La2Pt3AuSi4 (Amm2)

The starting structure is that of LaPt2Si2 (I4/mmm), with 1/4 of the Pt replaced by Au in one ordered arrangement.

How was it computed?
Structure relaxed by PBEsol in our DFT code. Also run on that structure: SCAN (VASP). Relaxed separately: the machine-learned potential PET-OMat-S.

Computing times, on virtual CPUs of a shared Intel Xeon (Granite Rapids) server
Method | k-points | One run
PBEsol (our DFT code) | 6×6×5 | 2.8 min on 1 CPU
SCAN (VASP) | 6×6×5 | not given
PET-OMat-S | n/a | under 1 s on 1 CPU
One run is the wall time to compute the 10-atom cell from scratch, at fixed geometry with those k-points, plus any analysis of its bands, orbitals and charges, which differs between methods.

The density of states is a broadened average over interpolated bands, and can be 20% or more from the value at the Fermi level itself.

Where are the atoms?
The crystal is orthorhombic (Amm2). Its primitive cell in fractional coordinates:
a, b, c = 5.825, 5.825, 6.115 Å; α, β, γ = 90°, 90°, 116.31°
Si 0.0095 0.5046 0.7419
Si 0.4954 0.9905 0.7419
Si 0.4954 0.9905 0.2581
Si 0.0095 0.5046 0.2581
La 0.999 0.001 0
La 0.5028 0.4972 0.5
Pt 0.3578 0.6422 0
Pt 0.1349 0.8651 0.5
Pt 0.8602 0.1398 0.5
Au 0.6355 0.3645 0

What is known of its stability?
At 0 K, PET-OMat-S finds no imaginary vibration in a supercell of 80 atoms.

What does the calculation predict?
Property | PBEsol | PET-OMat-S | SCAN
Formation energy (eV/atom) | −0.991 | −0.956 | n/a
Volume per atom (Å³) | 18.60 | 19.29 | n/a
Bulk modulus (GPa) | n/a | 120 | n/a
Density of states within 0.4 eV of E_F (states/eV per atom) | 0.40 | n/a | 0.36

It has no band gap in PBEsol.